Relaxed structures: BeHg3Se2Te2

In BeHg3Se2Te2, every Hg atom was replaced by Mg, Zn or Cd. Each began in the structure of BeHg3Se2Te2, and the atoms and the lattice relaxed within its symmetry.

BeHg3Se2Te2 (Pmm2), relaxed in r2SCAN+rVV10 (our DFT code):
{"group": "Pmm2", "cell": {"a": 4.234, "b": 4.289, "c": 12.52}, "sites": [["Be", "1a", 0, 0, 0.4834], ["Hg", "1a", 0, 0, 0.0174], ["Hg", "1d", 0.5, 0.5, 0.2713], ["Hg", "1d", 0.5, 0.5, 0.7301], ["Se", "1b", 0, 0.5, 0.143], ["Se", "1c", 0.5, 0, 0.3983], ["Te", "1b", 0, 0.5, 0.5843], ["Te", "1c", 0.5, 0, 0.8721]]}

BeHg3Se2Te2 (Pmm2), relaxed in TM (VASP):
{"group": "Pmm2", "cell": {"a": 4.211, "b": 4.282, "c": 12.59}, "sites": [["Be", "1a", 0, 0, 0.4838], ["Hg", "1a", 0, 0, 0.0169], ["Hg", "1d", 0.5, 0.5, 0.2731], ["Hg", "1d", 0.5, 0.5, 0.7291], ["Se", "1b", 0, 0.5, 0.1432], ["Se", "1c", 0.5, 0, 0.4002], ["Te", "1b", 0, 0.5, 0.5829], ["Te", "1c", 0.5, 0, 0.8709]]}

BeMg3Se2Te2 (Pmm2), relaxed in r2SCAN (our DFT code):
{"group": "Pmm2", "cell": {"a": 4.19, "b": 4.232, "c": 12.255}, "sites": [["Be", "1a", 0, 0, 0.4801], ["Mg", "1a", 0, 0, 0.023], ["Mg", "1d", 0.5, 0.5, 0.2659], ["Mg", "1d", 0.5, 0.5, 0.7352], ["Se", "1b", 0, 0.5, 0.1433], ["Se", "1c", 0.5, 0, 0.3864], ["Te", "1b", 0, 0.5, 0.5885], ["Te", "1c", 0.5, 0, 0.8777]]}

BeMg3Se2Te2 (Pmm2), relaxed in r2SCAN+rVV10 (our DFT code):
{"group": "Pmm2", "cell": {"a": 4.172, "b": 4.216, "c": 12.223}, "sites": [["Be", "1a", 0, 0, 0.4799], ["Mg", "1a", 0, 0, 0.0231], ["Mg", "1d", 0.5, 0.5, 0.266], ["Mg", "1d", 0.5, 0.5, 0.7351], ["Se", "1b", 0, 0.5, 0.1434], ["Se", "1c", 0.5, 0, 0.3865], ["Te", "1b", 0, 0.5, 0.5883], ["Te", "1c", 0.5, 0, 0.8776]]}

BeMg3Se2Te2 (Pmm2), relaxed in TM (VASP):
{"group": "Pmm2", "cell": {"a": 4.153, "b": 4.201, "c": 12.213}, "sites": [["Be", "1a", 0, 0, 0.4798], ["Mg", "1a", 0, 0, 0.0232], ["Mg", "1d", 0.5, 0.5, 0.2667], ["Mg", "1d", 0.5, 0.5, 0.7345], ["Se", "1b", 0, 0.5, 0.1437], ["Se", "1c", 0.5, 0, 0.3874], ["Te", "1b", 0, 0.5, 0.5873], ["Te", "1c", 0.5, 0, 0.8773]]}

BeZn3Se2Te2 (Pmm2), relaxed in r2SCAN+rVV10 (our DFT code):
{"group": "Pmm2", "cell": {"a": 4.059, "b": 4.071, "c": 11.505}, "sites": [["Be", "1a", 0, 0, 0.4809], ["Se", "1b", 0, 0.5, 0.1396], ["Se", "1c", 0.5, 0, 0.3806], ["Te", "1b", 0, 0.5, 0.5996], ["Te", "1c", 0.5, 0, 0.8794], ["Zn", "1a", 0, 0, 0.0197], ["Zn", "1d", 0.5, 0.5, 0.2599], ["Zn", "1d", 0.5, 0.5, 0.7403]]}

BeCd3Se2Te2 (Pmm2), relaxed in r2SCAN+rVV10 (our DFT code):
{"group": "Pmm2", "cell": {"a": 4.236, "b": 4.28, "c": 12.432}, "sites": [["Be", "1a", 0, 0, 0.4826], ["Cd", "1a", 0, 0, 0.0189], ["Cd", "1d", 0.5, 0.5, 0.2698], ["Cd", "1d", 0.5, 0.5, 0.7313], ["Se", "1b", 0, 0.5, 0.1432], ["Se", "1c", 0.5, 0, 0.3951], ["Te", "1b", 0, 0.5, 0.5853], ["Te", "1c", 0.5, 0, 0.8738]]}

BeCd3Se2Te2 (Pmm2), relaxed in TM (VASP):
{"group": "Pmm2", "cell": {"a": 4.211, "b": 4.267, "c": 12.469}, "sites": [["Be", "1a", 0, 0, 0.4829], ["Cd", "1a", 0, 0, 0.0184], ["Cd", "1d", 0.5, 0.5, 0.2712], ["Cd", "1d", 0.5, 0.5, 0.7304], ["Se", "1b", 0, 0.5, 0.1434], ["Se", "1c", 0.5, 0, 0.3969], ["Te", "1b", 0, 0.5, 0.5841], ["Te", "1c", 0.5, 0, 0.8728]]}

BeCd3Se2Te2 (Pmm2), held on the lattice of BeHg3Se2Te2, relaxed in PBEsol (our DFT code):
{"group": "Pmm2", "cell": {"a": 4.232, "b": 4.285, "c": 12.43}, "sites": [["Be", "1a", 0, 0, 0.483], ["Cd", "1a", 0, 0, 0.0185], ["Cd", "1d", 0.5, 0.5, 0.2699], ["Cd", "1d", 0.5, 0.5, 0.7314], ["Se", "1b", 0, 0.5, 0.1429], ["Se", "1c", 0.5, 0, 0.3955], ["Te", "1b", 0, 0.5, 0.5854], ["Te", "1c", 0.5, 0, 0.8734]]}

BeCd3Se2Te2 (Pmm2), held on the lattice of BeHg3Se2Te2, relaxed in r2SCAN+rVV10 (our DFT code):
{"group": "Pmm2", "cell": {"a": 4.235, "b": 4.289, "c": 12.519}, "sites": [["Be", "1a", 0, 0, 0.4828], ["Cd", "1a", 0, 0, 0.0188], ["Cd", "1d", 0.5, 0.5, 0.2697], ["Cd", "1d", 0.5, 0.5, 0.7316], ["Se", "1b", 0, 0.5, 0.1429], ["Se", "1c", 0.5, 0, 0.3948], ["Te", "1b", 0, 0.5, 0.5855], ["Te", "1c", 0.5, 0, 0.8737]]}

BeCd3Se2Te2 (Pmm2), held on the lattice of BeHg3Se2Te2, relaxed in TM (VASP):
{"group": "Pmm2", "cell": {"a": 4.211, "b": 4.282, "c": 12.589}, "sites": [["Be", "1a", 0, 0, 0.4832], ["Cd", "1a", 0, 0, 0.0184], ["Cd", "1d", 0.5, 0.5, 0.2711], ["Cd", "1d", 0.5, 0.5, 0.7308], ["Se", "1b", 0, 0.5, 0.143], ["Se", "1c", 0.5, 0, 0.3965], ["Te", "1b", 0, 0.5, 0.5844], ["Te", "1c", 0.5, 0, 0.8727]]}
